Relaxed structures: In5Ga3P4As4

One point defect at a time was put into In5Ga3P4As4: P vacancy (site 1 of 4); P vacancy (site 2 of 4). The perfect cell has 48 atoms. Its lattice was held, and the atoms relaxed.

A neutral P vacancy (site 1 of 4) in In5Ga3P4As4 (R3m), 48-atom cell, spin-polarized, relaxed in r2SCAN:
47
Lattice="6.1933 3.5757 0 6.1933 -3.5757 0 2.0644 -1.1919 -27.0778" pbc="T T T"
In 2.062 -1.187 -26.866
In 10.319 -1.188 -26.866
In 6.188 -1.183 -26.548
P 2.068 -1.194 -24.332
P 10.323 -1.196 -24.332
In 4.325 -2.276 -23.629
In 8.066 -2.276 -23.624
In 6.196 0.964 -23.634
P 4.162 -2.369 -21.027
P 8.23 -2.37 -21.023
P 6.195 1.152 -21.03
Ga 6.195 -3.575 -20.315
Ga 4.136 -0.006 -20.314
Ga 8.256 -0.005 -20.315
As 4.121 0.004 -17.835
As 8.269 0.004 -17.836
As 12.388 -0.014 -17.836
Ga 6.195 -1.194 -17.057
Ga 10.323 -1.194 -17.034
Ga 8.259 2.382 -17.034
P 6.195 -1.194 -14.677
P 10.323 -1.192 -14.661
P 8.258 2.382 -14.661
In 4.132 -2.383 -13.764
In 8.257 -2.384 -13.764
In 6.193 1.187 -13.765
As 4.129 -2.382 -11.098
As 8.258 -2.384 -11.098
As 6.192 1.19 -11.098
Ga 6.193 -3.576 -10.309
Ga 4.128 0.001 -10.3
Ga 8.258 0 -10.309
As 6.193 -3.575 -7.846
As 4.127 0.002 -7.83
As 8.257 0.001 -7.846
In 6.197 -1.193 -6.83
In 10.322 -1.184 -6.827
In 8.252 2.382 -6.828
As 6.215 -1.203 -4.183
As 10.321 -1.16 -4.181
As 8.232 2.372 -4.182
In 8.292 -2.402 -3.166
In 4.128 -2.338 -3.161
In 6.155 1.173 -3.164
P 8.303 -2.407 -0.599
P 4.126 -2.321 -0.592
P 6.141 1.168 -0.595

A neutral P vacancy (site 1 of 4) in In5Ga3P4As4 (R3m), 48-atom cell, spin-polarized, relaxed in PBEsol:
47
Lattice="6.1731 3.564 0.0002 6.1731 -3.5641 0.0001 2.0572 -1.1883 -26.968" pbc="T T T"
In 2.055 -1.184 -26.756
In 10.285 -1.185 -26.756
In 6.167 -1.181 -26.392
P 2.062 -1.19 -24.23
P 10.288 -1.193 -24.23
In 4.323 -2.264 -23.543
In 8.027 -2.262 -23.537
In 6.176 0.949 -23.547
P 4.149 -2.361 -20.953
P 6.175 1.147 -20.956
P 8.201 -2.361 -20.949
Ga 4.12 -0.004 -20.253
Ga 8.231 -0.003 -20.253
Ga 12.348 -0.003 -20.253
As 4.106 0.004 -17.776
As 8.244 0.005 -17.777
As 12.348 -0.016 -17.776
Ga 6.175 -1.191 -17.003
Ga 10.29 -1.19 -16.974
Ga 8.232 2.374 -16.974
P 6.175 -1.19 -14.626
P 10.289 -1.189 -14.605
P 8.231 2.374 -14.605
In 4.12 -2.374 -13.714
In 8.23 -2.376 -13.714
In 6.173 1.182 -13.714
As 4.116 -2.374 -11.057
As 8.231 -2.376 -11.057
As 6.171 1.186 -11.057
Ga 6.173 -3.564 -10.273
Ga 4.114 0.001 -10.26
Ga 8.231 0.001 -10.273
As 6.172 -3.563 -7.81
As 4.112 0.003 -7.791
As 8.23 0.001 -7.81
In 6.177 -1.19 -6.791
In 10.287 -1.179 -6.788
In 8.223 2.373 -6.789
As 6.199 -1.202 -4.153
As 10.287 -1.15 -4.151
As 8.199 2.361 -4.151
In 8.27 -2.397 -3.135
In 4.113 -2.323 -3.13
In 6.128 1.166 -3.132
P 4.112 -2.304 -0.572
P 2.111 1.16 -0.578
P 6.112 1.159 -0.574

A neutral P vacancy (site 2 of 4) in In5Ga3P4As4 (R3m), 48-atom cell, relaxed in r2SCAN:
47
Lattice="6.1933 3.5757 0 6.1933 -3.5757 0 2.0644 -1.1919 -27.0778" pbc="T T T"
In 10.37 -1.318 -26.762
In 6.19 -1.242 -26.841
In 8.203 2.257 -26.763
P 6.19 -1.25 -24.288
P 10.443 -1.417 -24.186
P 8.13 2.159 -24.187
In 8.243 -2.534 -23.552
In 10.33 1.042 -23.553
In 6.19 0.897 -22.808
P 4.096 -2.307 -20.991
P 8.28 -2.308 -20.991
Ga 4.151 0.078 -20.471
Ga 8.223 0.079 -20.473
Ga 6.188 -2.908 -20.103
As 4.165 0.112 -17.949
As 8.21 0.112 -17.95
As 6.187 -3.489 -17.778
Ga 2.111 -1.108 -17.107
Ga 10.264 -1.107 -17.107
Ga 6.188 -1.051 -17.037
P 2.07 -1.121 -14.726
P 6.188 -1.116 -14.678
P 10.305 -1.121 -14.725
In 4.117 -2.322 -13.795
In 8.258 -2.322 -13.795
In 6.188 1.275 -13.808
As 4.124 -2.355 -11.133
As 8.251 -2.356 -11.133
As 6.19 1.226 -11.139
Ga 6.186 -3.552 -10.33
Ga 4.125 0.028 -10.337
Ga 8.253 0.025 -10.335
As 4.125 0.002 -7.877
As 8.256 -0.004 -7.874
As 12.378 -0.004 -7.871
In 6.189 -1.196 -6.859
In 8.255 2.379 -6.862
In 10.317 -1.2 -6.84
As 10.318 -1.254 -4.195
As 6.185 -1.243 -4.222
As 8.258 2.333 -4.224
In 8.237 -2.444 -3.184
In 6.206 1.133 -3.185
In 10.318 1.135 -3.192
P 2.019 1.084 -0.623
P 6.232 1.084 -0.623
P 10.319 1.118 -0.633

A neutral P vacancy (site 2 of 4) in In5Ga3P4As4 (R3m), 48-atom cell, relaxed in PBEsol:
47
Lattice="6.1731 3.564 0.0002 6.1731 -3.5641 0.0001 2.0572 -1.1883 -26.968" pbc="T T T"
In 6.17 -1.235 -26.719
In 10.34 -1.317 -26.637
In 8.173 2.247 -26.638
P 6.169 -1.242 -24.178
P 10.418 -1.426 -24.074
P 8.093 2.138 -24.075
In 8.215 -2.535 -23.455
In 10.296 1.03 -23.456
In 6.169 0.885 -22.684
P 4.071 -2.291 -20.911
P 8.263 -2.291 -20.91
Ga 4.159 0.09 -20.415
Ga 8.173 0.091 -20.417
Ga 6.167 -2.898 -20.034
As 4.153 0.114 -17.897
As 8.179 0.114 -17.899
As 6.166 -3.479 -17.707
Ga 2.107 -1.103 -17.055
Ga 10.225 -1.103 -17.054
Ga 6.166 -1.046 -16.982
P 2.064 -1.117 -14.676
P 10.269 -1.117 -14.674
P 6.167 -1.114 -14.624
In 6.167 1.272 -13.766
In 4.102 -2.315 -13.749
In 8.231 -2.316 -13.749
As 4.11 -2.346 -11.095
As 8.223 -2.348 -11.094
As 6.17 1.224 -11.104
Ga 6.165 -3.539 -10.296
Ga 4.112 0.03 -10.305
Ga 8.226 0.027 -10.303
As 4.113 0.002 -7.845
As 8.231 -0.006 -7.841
As 12.337 -0.005 -7.836
In 6.169 -1.193 -6.825
In 10.283 -1.197 -6.801
In 8.228 2.37 -6.828
As 10.284 -1.252 -4.164
As 6.165 -1.239 -4.196
As 8.232 2.325 -4.199
In 8.208 -2.436 -3.152
In 6.189 1.129 -3.153
In 10.284 1.133 -3.162
P 2.009 1.078 -0.604
P 6.217 1.078 -0.604
P 10.286 1.116 -0.615
